RbCu4Te3 (P4/mmm)

The starting structure is that of CsCu4Se3 (P4/mmm), with Se replaced by Te and Cs replaced by Rb.

How was it computed?
We optimised the atoms and lattice with plane-wave r2SCAN in VASP, keeping the symmetry. For comparison we relaxed it with PBEsol (VASP) and the machine-learned potential PET-MAD-S 1.6.

Computing times, on virtual CPUs of a shared Intel Xeon server
Method | k-points | One run
r2SCAN (VASP) | 10×10×4 | not given
r2SCAN (GPAW) | 10×10×4 | 3.1 min on 8 CPUs
PBEsol (VASP) | 10×10×4 | not given
PET-MAD-S 1.6 | n/a | under 1 s on 1 CPU
One run is the wall time to compute the 8-atom cell from scratch, at fixed geometry with those k-points, plus any analysis of its bands, orbitals and charges, which differs between methods.

A machine-learned potential finds that this structure, once disturbed, distorts and gains at least 16 meV per atom. The density of states is a broadened average over interpolated bands, and can be 20% or more from the value at the Fermi level itself.

Where are the atoms?
data_RbCu4Te3
_symmetry_space_group_name_H-M 'P4/mmm'
_symmetry_Int_Tables_number 123
_cell_length_a 4.193
_cell_length_b 4.193
_cell_length_c 10.924
_cell_angle_alpha 90
_cell_angle_beta 90
_cell_angle_gamma 90
loop_
_atom_site_label
_atom_site_fract_x
_atom_site_fract_y
_atom_site_fract_z
Cu1 0 0.5 0.1539
Rb1 0 0 0.5
Te1 0.5 0.5 0.2921
Te2 0 0 0

What does the calculation predict?
Method | Formation energy (eV/atom) | Volume per atom (Å³) | Bulk modulus (GPa) | Density of states at E_F (states/eV per atom)
r2SCAN | −0.325 | 24.00 | n/a | 0.32
PBEsol | −0.229 | 23.00 | n/a | 0.31
PET-MAD-S 1.6 | −0.314 | 23.86 | 38 | n/a

It has no band gap in r2SCAN, and the states at the Fermi level are mainly Cu d and Te p.

What is known of its stability?
At 0 K, PET-MAD-S 1.6 finds it unstable, with imaginary vibration at the zone centre (down to 29i cm⁻¹).